Relaxed structures: La2MnAlO6

In La2MnAlO6 at 8 GPa, every La atom was replaced by Sc, Fe or Bi. Each began in the structure of La2MnAlO6, and the atoms and the lattice relaxed at 8 GPa within its symmetry.

Sc2MnAlO6 (P4/mmm), at 8 GPa, spin-polarized, relaxed in PBE (VASP):
{"group": "P4/mmm", "cell": {"a": 3.632, "c": 7.285}, "sites": [["Al", "1a", 0, 0, 0], ["Mn", "1b", 0, 0, 0.5], ["O", "2e", 0, 0.5, 0.5], ["O", "2f", 0, 0.5, 0], ["O", "2g", 0, 0, 0.2478], ["Sc", "2h", 0.5, 0.5, 0.2429]]}

Fe2MnAlO6 (P4/mmm), at 8 GPa, spin-polarized, relaxed in PBE (VASP):
{"group": "P4/mmm", "cell": {"a": 3.622, "c": 7.304}, "sites": [["Al", "1a", 0, 0, 0], ["Fe", "2h", 0.5, 0.5, 0.2128], ["Mn", "1b", 0, 0, 0.5], ["O", "2e", 0, 0.5, 0.5], ["O", "2f", 0, 0.5, 0], ["O", "2g", 0, 0, 0.249]]}

Bi2MnAlO6 (P4/mmm), at 8 GPa, spin-polarized, relaxed in PBE (VASP):
{"group": "P4/mmm", "cell": {"a": 3.81, "c": 7.531}, "sites": [["Al", "1a", 0, 0, 0], ["Bi", "2h", 0.5, 0.5, 0.2469], ["Mn", "1b", 0, 0, 0.5], ["O", "2e", 0, 0.5, 0.5], ["O", "2f", 0, 0.5, 0], ["O", "2g", 0, 0, 0.2459]]}
